Crystal record: Fe5CoAu2N2 (I4/mmm)

Fe5CoAu2N2 was derived from Co3AuN (Pm-3m) by replacing 83.3% of the Co by Fe in an ordered pattern.

PBEsol: plane-wave DFT (VASP), gave the structure

Computing times, on virtual CPUs of a shared Intel Xeon server
Method | k-points | One run
PBEsol (VASP) | 8×8×8 | not given
PBEsol+DMFT (w2dynamics) | 10×10×10 | 14 min on 8 CPUs
One run is the wall time to compute the 10-atom cell from scratch, at fixed geometry with those k-points, plus any analysis of its bands, orbitals and charges, which differs between methods. DMFT's k-points and times are for primitive cells, which can have fewer atoms, and one run covers its bands and all the iterations of its loop.

The anisotropy is the energy with the spins across an axis, as a mean over such directions, less that with them along it. Here that axis is the crystal's main axis of symmetry. It is the spin-orbit part alone, with no dipolar or shape energy, for a perfectly ordered crystal at 0 K, from the magnetic force theorem on a finer k-mesh than the one listed (in the first method, 16×16×16). In tests on 17 metals, PBEsol gave the measured sign for 16, but came within a factor of two for only 10. Bulk Fe5CoAu2N2 was computed with parallel spins. At its relaxed geometry under PBEsol, the lower of two antiparallel starts ends about 75 meV per magnetic atom higher, and no other order was tried.

The crystal is tetragonal (I4/mmm). Its primitive cell in JSON:
{"lattice_angstrom": [[3.816, 0.0, 3.8159], [0.0, 3.816, 3.8159], [-3.816, 0.0, 3.8159]], "species": ["N", "N", "Fe", "Fe", "Fe", "Fe", "Fe", "Co", "Au", "Au"], "fractional": [[0.2537, 0.5, 0.7537], [0.7463, 0.5, 0.2463], [0.0, 0.5, 0.0], [0.5, 0.5, 0.5], [0.5, 0.0, 0.0], [0.0, 0.0, 0.5], [0.0, 0.5, 0.5], [0.5, 0.5, 0.0], [0.0, 0.0, 0.0], [0.5, 0.0, 0.5]]}

Formation energy (eV/atom): PBEsol gives −0.145
Spin moment per atom (μB): PBEsol gives 1.31
Volume per atom (Å³): PBEsol gives 11.11
Magnetocrystalline anisotropy (positive for an easy axis), in meV/atom: PBEsol gives 0.140

It has no band gap in PBEsol, and the states at the Fermi level are mainly Fe d. Dynamical mean-field theory (PBEsol+DMFT in w2dynamics; U = 8.1 eV and J = 0.88 eV on Co d; U = 7.2 eV and J = 0.82 eV on Fe d; a static U of 6 eV on N p) describes the paramagnet at 600 K. Such results depend on U and J, and some true Mott insulators stay metals. The paramagnet is a metal whose quasiparticles are damped, so its mass enhancement is rough. It has a mass enhancement of 4.4 and unscreened d moments of up to 2.0 μB.

Its PBEsol energy of mixing from Co3AuN and Fe3AuN in the Pm-3m structure is −7 meV/atom.